Relaxed structures: CuAlO2

The amount of Pb in CuAlO2 was varied, by putting it in place of one Cu atom in cells of 64, 36 and 16 atoms. In each cell the atoms and the lattice relaxed.

CuAlO2 (R-3m), relaxed in PBEsol+D3(BJ) (Quantum ESPRESSO):
{"group": "R-3m", "cell": {"a": 2.825, "c": 16.871}, "sites": [["Al", "3b", 0, 0, 0.5], ["Cu", "3a", 0, 0, 0], ["O", "6c", 0, 0, 0.1094]]}

CuAlO2 (R-3m), relaxed in mBEEF (VASP):
{"group": "R-3m", "cell": {"a": 2.845, "c": 17.034}, "sites": [["Al", "3b", 0, 0, 0.5], ["Cu", "3a", 0, 0, 0], ["O", "6c", 0, 0, 0.1103]]}

CuAlO2 (R-3m), relaxed in vdW-DF (SIESTA):
{"group": "R-3m", "cell": {"a": 2.914, "c": 17.374}, "sites": [["Al", "3b", 0, 0, 0.5], ["Cu", "3a", 0, 0, 0], ["O", "6c", 0, 0, 0.1104]]}

Pb substituting for Cu in CuAlO2 (R-3m), 6.25% Pb, spin-polarized, relaxed in r2SCAN (our DFT code):
{"group": "R-3m", "cell": {"a": 11.396, "c": 17.198}, "sites": [["Al", "3b", 0, 0, 0.5], ["Al", "9d", 0, 0.5, 0.5], ["Al", "18g", 0, 0.2509, 0.5], ["Al", "18h", 0.0838, 0.1677, 0.1743], ["Cu", "9e", 0, 0.5, 0], ["Cu", "18f", 0, 0.2478, 0], ["Cu", "18h", 0.0869, 0.1738, 0.6634], ["O", "6c", 0, 0, 0.1299], ["O", "18h", 0.0019, 0.501, 0.1081], ["O", "18h", 0.0838, 0.1675, 0.5555], ["O", "18h", 0.0871, 0.1742, 0.7706], ["O", "36i", 0.0012, 0.2484, 0.1118], ["Pb", "3a", 0, 0, 0]]}

Pb substituting for Cu in CuAlO2 (R-3m), 6.25% Pb, spin-polarized, relaxed in PBEsol (our DFT code):
{"group": "R-3m", "cell": {"a": 11.414, "c": 17.153}, "sites": [["Al", "3b", 0, 0, 0.5], ["Al", "9d", 0, 0.5, 0.5], ["Al", "18g", 0, 0.2509, 0.5], ["Al", "18h", 0.0839, 0.1678, 0.1745], ["Cu", "9e", 0, 0.5, 0], ["Cu", "18f", 0, 0.2475, 0], ["Cu", "18h", 0.0871, 0.1742, 0.6634], ["O", "6c", 0, 0, 0.13], ["O", "18h", 0.0021, 0.5011, 0.1078], ["O", "18h", 0.0838, 0.1675, 0.5558], ["O", "18h", 0.0872, 0.1743, 0.7703], ["O", "36i", 0.0013, 0.2484, 0.1114], ["Pb", "3a", 0, 0, 0]]}

Pb substituting for Cu in CuAlO2 (R-3m), 6.25% Pb, spin-polarized, relaxed in r2SCAN+rVV10 (our DFT code):
{"group": "R-3m", "cell": {"a": 11.36, "c": 17.172}, "sites": [["Al", "3b", 0, 0, 0.5], ["Al", "9d", 0, 0.5, 0.5], ["Al", "18g", 0, 0.2509, 0.5], ["Al", "18h", 0.0838, 0.1677, 0.1743], ["Cu", "9e", 0, 0.5, 0], ["Cu", "18f", 0, 0.248, 0], ["Cu", "18h", 0.0868, 0.1736, 0.6634], ["O", "6c", 0, 0, 0.1297], ["O", "18h", 0.002, 0.501, 0.108], ["O", "18h", 0.0837, 0.1675, 0.5556], ["O", "18h", 0.0871, 0.1741, 0.7705], ["O", "36i", 0.0012, 0.2485, 0.1117], ["Pb", "3a", 0, 0, 0]]}

Pb substituting for Cu in CuAlO2 (R-3m), 6.25% Pb, spin-polarized, relaxed in HSE06 (our DFT code):
{"group": "R-3m", "cell": {"a": 11.435, "c": 17.18}, "sites": [["Al", "3b", 0, 0, 0.5], ["Al", "9d", 0, 0.5, 0.5], ["Al", "18g", 0, 0.2509, 0.5], ["Al", "18h", 0.0839, 0.1678, 0.1742], ["Cu", "9e", 0, 0.5, 0], ["Cu", "18f", 0, 0.2479, 0], ["Cu", "18h", 0.086, 0.1721, 0.6634], ["O", "6c", 0, 0, 0.1298], ["O", "18h", 0.0018, 0.5009, 0.1083], ["O", "18h", 0.0837, 0.1675, 0.5554], ["O", "18h", 0.087, 0.174, 0.7708], ["O", "36i", 0.0012, 0.2485, 0.1118], ["Pb", "3a", 0, 0, 0]]}

Pb substituting for Cu in CuAlO2 (R-3m), 11.1% Pb, spin-polarized, relaxed in r2SCAN (our DFT code):
{"group": "C2/m", "cell": {"a": 11.709, "b": 8.555, "c": 8.771, "beta": 123.22}, "sites": [["Al", "2c", 0, 0, 0.5], ["Al", "4h", 0, 0.3318, 0.5], ["Al", "4i", 0.158, 0.5, 0.8342], ["Al", "8j", 0.1743, 0.1674, 0.8294], ["Cu", "4g", 0, 0.3276, 0], ["Cu", "4i", 0.1686, 0.5, 0.3438], ["Cu", "8j", 0.1662, 0.163, 0.3354], ["O", "4i", 0.0213, 0.5, 0.3718], ["O", "4i", 0.1716, 0, 0.9566], ["O", "4i", 0.1895, 0, 0.6926], ["O", "8j", 0.0166, 0.166, 0.3687], ["O", "8j", 0.1403, 0.3248, 0.9598], ["O", "8j", 0.1863, 0.3357, 0.7031], ["Pb", "2a", 0, 0, 0]]}

Pb substituting for Cu in CuAlO2 (R-3m), 11.1% Pb, spin-polarized, relaxed in PBEsol (our DFT code) (doubtful):
{"group": "C2/m", "cell": {"a": 11.675, "b": 8.567, "c": 8.764, "beta": 123.06}, "sites": [["Al", "2c", 0, 0, 0.5], ["Al", "4h", 0, 0.332, 0.5], ["Al", "4i", 0.1577, 0.5, 0.8343], ["Al", "8j", 0.1748, 0.1675, 0.8294], ["Cu", "4g", 0, 0.3272, 0], ["Cu", "4i", 0.1685, 0.5, 0.3437], ["Cu", "8j", 0.1658, 0.163, 0.3349], ["O", "4i", 0.0216, 0.5, 0.3718], ["O", "4i", 0.1715, 0, 0.9564], ["O", "4i", 0.1896, 0, 0.6922], ["O", "8j", 0.0172, 0.1662, 0.3685], ["O", "8j", 0.1399, 0.3248, 0.9594], ["O", "8j", 0.1871, 0.3359, 0.7027], ["Pb", "2a", 0, 0, 0]]}

Pb substituting for Cu in CuAlO2 (R-3m), 11.1% Pb, spin-polarized, relaxed in r2SCAN+rVV10 (our DFT code):
{"group": "C2/m", "cell": {"a": 11.689, "b": 8.527, "c": 8.748, "beta": 123.28}, "sites": [["Al", "2c", 0, 0, 0.5], ["Al", "4h", 0, 0.3319, 0.5], ["Al", "4i", 0.158, 0.5, 0.8342], ["Al", "8j", 0.1744, 0.1674, 0.8294], ["Cu", "4g", 0, 0.328, 0], ["Cu", "4i", 0.1685, 0.5, 0.3435], ["Cu", "8j", 0.1663, 0.1634, 0.3357], ["O", "4i", 0.0214, 0.5, 0.3718], ["O", "4i", 0.1713, 0, 0.9566], ["O", "4i", 0.1896, 0, 0.6926], ["O", "8j", 0.0168, 0.1661, 0.3687], ["O", "8j", 0.1402, 0.3249, 0.9597], ["O", "8j", 0.1866, 0.3358, 0.703], ["Pb", "2a", 0, 0, 0]]}

Pb substituting for Cu in CuAlO2 (R-3m), 25% Pb, relaxed in r2SCAN (our DFT code):
{"group": "R-3m", "cell": {"a": 5.71, "c": 17.947}, "sites": [["Al", "3b", 0, 0, 0.5], ["Al", "9d", 0, 0.5, 0.5], ["Cu", "9e", 0, 0.5, 0], ["O", "6c", 0, 0, 0.1242], ["O", "18h", 0.0069, 0.5034, 0.1088], ["Pb", "3a", 0, 0, 0]]}

Pb substituting for Cu in CuAlO2 (R-3m), 25% Pb, relaxed in PBEsol (our DFT code):
{"group": "R-3m", "cell": {"a": 5.718, "c": 17.904}, "sites": [["Al", "3b", 0, 0, 0.5], ["Al", "9d", 0, 0.5, 0.5], ["Cu", "9e", 0, 0.5, 0], ["O", "6c", 0, 0, 0.1242], ["O", "18h", 0.0068, 0.5034, 0.1084], ["Pb", "3a", 0, 0, 0]]}

Pb substituting for Cu in CuAlO2 (R-3m), 25% Pb, relaxed in PBEsol+D3(BJ) (Quantum ESPRESSO):
{"group": "R-3m", "cell": {"a": 5.669, "c": 17.842}, "sites": [["Al", "3b", 0, 0, 0.5], ["Al", "9d", 0, 0.5, 0.5], ["Cu", "9e", 0, 0.5, 0], ["O", "6c", 0, 0, 0.1236], ["O", "18h", 0.0064, 0.5032, 0.1082], ["Pb", "3a", 0, 0, 0]]}

Pb substituting for Cu in CuAlO2 (R-3m), 25% Pb, relaxed in mBEEF (VASP):
{"group": "R-3m", "cell": {"a": 5.709, "c": 17.987}, "sites": [["Al", "3b", 0, 0, 0.5], ["Al", "9d", 0, 0.5, 0.5], ["Cu", "9e", 0, 0.5, 0], ["O", "6c", 0, 0, 0.1242], ["O", "18h", 0.0067, 0.5033, 0.1092], ["Pb", "3a", 0, 0, 0]]}

Pb substituting for Cu in CuAlO2 (R-3m), 25% Pb, relaxed in r2SCAN+rVV10 (our DFT code):
{"group": "R-3m", "cell": {"a": 5.692, "c": 17.915}, "sites": [["Al", "3b", 0, 0, 0.5], ["Al", "9d", 0, 0.5, 0.5], ["Cu", "9e", 0, 0.5, 0], ["O", "6c", 0, 0, 0.1241], ["O", "18h", 0.0067, 0.5034, 0.1087], ["Pb", "3a", 0, 0, 0]]}

Pb substituting for Cu in CuAlO2 (R-3m), 25% Pb, relaxed in HSE06 (our DFT code):
{"group": "R-3m", "cell": {"a": 5.725, "c": 17.904}, "sites": [["Al", "3b", 0, 0, 0.5], ["Al", "9d", 0, 0.5, 0.5], ["Cu", "9e", 0, 0.5, 0], ["O", "6c", 0, 0, 0.1243], ["O", "18h", 0.0069, 0.5034, 0.1087], ["Pb", "3a", 0, 0, 0]]}

Pb substituting for Cu in CuAlO2 (R-3m), 25% Pb, relaxed in vdW-DF (SIESTA):
{"group": "R-3m", "cell": {"a": 5.863, "c": 18.407}, "sites": [["Al", "3b", 0, 0, 0.5], ["Al", "9d", 0, 0.5, 0.5], ["Cu", "9e", 0, 0.5, 0], ["O", "6c", 0, 0, 0.1246], ["O", "18h", 0.0071, 0.5036, 0.1094], ["Pb", "3a", 0, 0, 0]]}
